Relaxed structures: MgZnPb4Sn2Se4S4

Hydrostatic pressure was applied to MgZnPb4Sn2Se4S4. The atoms and the lattice relaxed at each pressure.

MgZnPb4Sn2Se4S4 (Pm), at 2 GPa, relaxed in PBEsol (VASP):
{"group": "Pm", "cell": {"a": 7.075, "b": 4.025, "c": 13.437, "beta": 100.81}, "sites": [["Mg", "1b", 0.0061, 0.5, 0.5141], ["Pb", "1a", 0.2465, 0, 0.7536], ["Pb", "1a", 0.7509, 0, 0.2415], ["Pb", "1b", 0.2479, 0.5, 0.2527], ["Pb", "1b", 0.7539, 0.5, 0.7489], ["S", "1a", 0.6625, 0, 0.8817], ["S", "1a", 0.8998, 0, 0.616], ["S", "1b", 0.0981, 0.5, 0.8904], ["S", "1b", 0.3471, 0.5, 0.6254], ["Se", "1a", 0.1156, 0, 0.3946], ["Se", "1a", 0.3449, 0, 0.108], ["Se", "1b", 0.6455, 0.5, 0.3895], ["Se", "1b", 0.8846, 0.5, 0.104], ["Sn", "1a", 0.5009, 0, 0.5086], ["Sn", "1b", 0.5005, 0.5, 0.9907], ["Zn", "1a", 0.9951, 0, 0.9802]]}

MgZnPb4Sn2Se4S4 (Pm), at 4 GPa, relaxed in PBEsol (VASP):
{"group": "Pm", "cell": {"a": 7.016, "b": 3.974, "c": 13.327, "beta": 100.84}, "sites": [["Mg", "1b", 0.0065, 0.5, 0.5138], ["Pb", "1a", 0.2468, 0, 0.756], ["Pb", "1a", 0.75, 0, 0.2414], ["Pb", "1b", 0.249, 0.5, 0.2535], ["Pb", "1b", 0.7533, 0.5, 0.7472], ["S", "1a", 0.6595, 0, 0.88], ["S", "1a", 0.8999, 0, 0.6152], ["S", "1b", 0.0978, 0.5, 0.8908], ["S", "1b", 0.3479, 0.5, 0.6255], ["Se", "1a", 0.1158, 0, 0.3949], ["Se", "1a", 0.3467, 0, 0.1083], ["Se", "1b", 0.6469, 0.5, 0.3891], ["Se", "1b", 0.8867, 0.5, 0.1021], ["Sn", "1a", 0.5009, 0, 0.5098], ["Sn", "1b", 0.4996, 0.5, 0.9898], ["Zn", "1a", 0.9927, 0, 0.9826]]}

MgZnPb4Sn2Se4S4 (Pm), at 8 GPa, relaxed in PBEsol (VASP):
{"group": "Pm", "cell": {"a": 6.929, "b": 3.897, "c": 13.127, "beta": 101.16}, "sites": [["Mg", "1b", 0.0066, 0.5, 0.5132], ["Pb", "1a", 0.248, 0, 0.759], ["Pb", "1a", 0.749, 0, 0.241], ["Pb", "1b", 0.2501, 0.5, 0.2543], ["Pb", "1b", 0.7522, 0.5, 0.7445], ["S", "1a", 0.6592, 0, 0.8789], ["S", "1a", 0.9014, 0, 0.6144], ["S", "1b", 0.0966, 0.5, 0.8907], ["S", "1b", 0.3473, 0.5, 0.626], ["Se", "1a", 0.1154, 0, 0.3955], ["Se", "1a", 0.3467, 0, 0.1078], ["Se", "1b", 0.6474, 0.5, 0.3895], ["Se", "1b", 0.8869, 0.5, 0.1013], ["Sn", "1a", 0.5013, 0, 0.5115], ["Sn", "1b", 0.4989, 0.5, 0.9882], ["Zn", "1a", 0.9931, 0, 0.9842]]}
